Relaxed structures: Co4HfZrSi4

Films of Co4HfZrSi4 with (010) faces were cut to different thicknesses. Each has the bulk's composition, and bare surfaces. Indices refer to the conventional cell of the ordered crystal (C2/m). On the tetragonal axes of the simpler crystal in which Zr and Hf aren't told apart, (010) is of the type {100}. The in-plane lattice was held at the bulk's, and all atoms relaxed.

Co4HfZrSi4 (C2/m), relaxed in PBE (Quantum ESPRESSO):
{"group": "C2/m", "cell": {"a": 10.338, "b": 3.738, "c": 7.474, "beta": 111.2}, "sites": [["Co", "4i", 0.2493, 0.5, 0.1243], ["Co", "4i", 0.2493, 0, 0.3743], ["Hf", "2a", 0, 0, 0], ["Si", "4i", 0.1215, 0.5, 0.8106], ["Si", "4i", 0.1216, 0.5, 0.311], ["Zr", "2c", 0, 0, 0.5]]}

The (010) surface of Co4HfZrSi4 (C2/m), 3.7 Å film, relaxed in PBE (Quantum ESPRESSO):
20
Lattice="10.3372 -0.0014 0 -2.7004 6.969 0 0 0 14.8678" pbc="T T F"
Si 8.389 1.257 6.194
Si 0.571 2.235 6.19
Si 7.066 4.733 6.19
Si -0.752 5.71 6.194
Co 2.302 0.9 6.584
Co 6.648 2.585 6.573
Co 0.989 4.383 6.573
Co 5.335 6.068 6.584
Zr 5.169 -0.001 7.201
Hf 3.818 3.484 7.243
Hf 0 0 7.625
Zr -1.35 3.484 7.667
Co 7.507 0.898 8.295
Co 1.517 2.584 8.284
Co 6.12 4.383 8.284
Co 0.129 6.07 8.295
Si 3.247 1.249 8.678
Si 5.766 2.225 8.674
Si 1.87 4.742 8.674
Si 4.389 5.718 8.678

The (010) surface of Co4HfZrSi4 (C2/m), 5.6 Å film, relaxed in PBE (Quantum ESPRESSO):
30
Lattice="10.3372 -0.0014 0 -2.7004 6.969 0 0 0 16.7356" pbc="T T F"
Si 8.498 1.297 6.341
Si -0.862 5.67 6.341
Si 0.438 2.177 6.361
Si 7.199 4.79 6.361
Co 2.231 0.882 6.548
Co 6.718 2.626 6.532
Co 0.918 4.342 6.532
Co 5.406 6.086 6.548
Zr 5.169 -0.001 6.721
Hf 3.818 3.484 6.756
Hf 0 0 8.368
Co 7.512 0.905 8.368
Si 3.365 1.301 8.368
Si 5.63 2.174 8.368
Co 1.484 2.58 8.368
Zr -1.35 3.484 8.368
Co 6.153 4.388 8.368
Si 2.007 4.793 8.368
Si 4.272 5.667 8.368
Co 0.124 6.062 8.368
Zr 5.169 -0.001 10.015
Hf 3.818 3.484 9.979
Co 2.231 0.882 10.187
Co 6.718 2.626 10.203
Co 0.918 4.342 10.203
Co 5.406 6.086 10.187
Si 8.498 1.297 10.395
Si 0.438 2.177 10.374
Si 7.199 4.79 10.374
Si -0.862 5.67 10.395

The (010) surface of Co4HfZrSi4 (C2/m), 7.5 Å film, relaxed in PBE (Quantum ESPRESSO):
40
Lattice="10.3372 -0.0014 0 -2.7004 6.969 0 0 0 18.6035" pbc="T T F"
Si 8.472 1.285 6.331
Si -0.835 5.682 6.331
Si 0.46 2.183 6.358
Si 7.176 4.784 6.358
Co 6.688 2.617 6.543
Co 0.949 4.35 6.543
Co 2.261 0.897 6.556
Co 5.376 6.07 6.556
Zr 5.169 -0.001 6.745
Hf 3.818 3.484 6.791
Hf 0 0 8.238
Zr -1.35 3.484 8.225
Co 7.434 0.877 8.341
Co 0.203 6.091 8.341
Si 3.397 1.308 8.419
Si 5.596 2.159 8.419
Co 1.573 2.613 8.351
Co 6.064 4.355 8.351
Si 2.041 4.809 8.419
Si 4.239 5.66 8.419
Si 8.56 1.324 10.184
Si 0.421 2.176 10.185
Si 7.216 4.792 10.185
Si -0.923 5.644 10.184
Co 2.246 0.871 10.252
Co 6.721 2.605 10.262
Co 0.915 4.362 10.262
Co 5.391 6.096 10.252
Zr 5.169 -0.001 10.378
Hf 3.818 3.484 10.365
Hf 0 0 11.812
Zr -1.35 3.484 11.859
Co 1.558 2.586 12.048
Co 6.079 4.381 12.048
Co 7.468 0.865 12.061
Co 0.169 6.103 12.061
Si 3.358 1.301 12.245
Si 4.279 5.667 12.245
Si 5.683 2.197 12.273
Si 1.953 4.771 12.273
